Relaxed structures: MoGa

The crystal structure of MoGa was changed from I41/amd to Pnma, CuPt type or CsCl type. The composition was held, and the atoms and the lattice relaxed within each structure's symmetry.

MoGa (I41/amd), relaxed in r2SCAN (VASP):
{"group": "I4_1/amd", "origin": 2, "cell": {"a": 3.568, "c": 19.214}, "sites": [["Ga", "8e", 0, 0.25, 0.2064], ["Mo", "8e", 0, 0.25, 0.0719]]}

MoGa (I41/amd), relaxed in PBEsol (VASP):
{"group": "I4_1/amd", "origin": 2, "cell": {"a": 3.55, "c": 19.136}, "sites": [["Ga", "8e", 0, 0.25, 0.2062], ["Mo", "8e", 0, 0.25, 0.072]]}

MoGa (I41/amd), relaxed in r2SCAN-L (VASP):
{"group": "I4_1/amd", "origin": 2, "cell": {"a": 3.583, "c": 19.232}, "sites": [["Ga", "8e", 0, 0.25, 0.2061], ["Mo", "8e", 0, 0.25, 0.0716]]}

MoGa (Pnma), unstable to distortion according to a learned potential, relaxed in r2SCAN (VASP):
{"group": "Pnma", "cell": {"a": 6.033, "b": 3.99, "c": 5.06}, "sites": [["Ga", "4c", 0.0511, 0.25, 0.6485], ["Mo", "4c", 0.1671, 0.25, 0.1367]]}

MoGa (Pnma), unstable to distortion according to a learned potential, relaxed in PBEsol (VASP):
{"group": "Pnma", "cell": {"a": 5.879, "b": 4.077, "c": 5.008}, "sites": [["Ga", "4c", 0.0503, 0.25, 0.6557], ["Mo", "4c", 0.1706, 0.25, 0.1448]]}

MoGa (Pnma), unstable to distortion according to a learned potential, relaxed in r2SCAN-L (VASP):
{"group": "Pnma", "cell": {"a": 5.995, "b": 4.055, "c": 5.051}, "sites": [["Ga", "4c", 0.0498, 0.25, 0.6518], ["Mo", "4c", 0.1692, 0.25, 0.1407]]}

MoGa (R-3m), relaxed in r2SCAN (VASP):
{"group": "R-3m", "cell": {"a": 2.836, "c": 13.276}, "sites": [["Ga", "3a", 0, 0, 0], ["Mo", "3b", 0, 0, 0.5]]}

MoGa (R-3m), relaxed in PBEsol (VASP):
{"group": "R-3m", "cell": {"a": 2.82, "c": 13.192}, "sites": [["Ga", "3a", 0, 0, 0], ["Mo", "3b", 0, 0, 0.5]]}

MoGa (R-3m), relaxed in r2SCAN-L (VASP):
{"group": "R-3m", "cell": {"a": 2.848, "c": 13.279}, "sites": [["Ga", "3a", 0, 0, 0], ["Mo", "3b", 0, 0, 0.5]]}

MoGa (Pm-3m), unstable to distortion according to a learned potential, relaxed in r2SCAN (VASP):
{"group": "Pm-3m", "cell": {"a": 3.1}, "sites": [["Ga", "1a", 0, 0, 0], ["Mo", "1b", 0.5, 0.5, 0.5]]}

MoGa (Pm-3m), unstable to distortion according to a learned potential, relaxed in PBEsol (VASP):
{"group": "Pm-3m", "cell": {"a": 3.084}, "sites": [["Ga", "1a", 0, 0, 0], ["Mo", "1b", 0.5, 0.5, 0.5]]}

MoGa (Pm-3m), unstable to distortion according to a learned potential, relaxed in r2SCAN-L (VASP):
{"group": "Pm-3m", "cell": {"a": 3.107}, "sites": [["Ga", "1a", 0, 0, 0], ["Mo", "1b", 0.5, 0.5, 0.5]]}
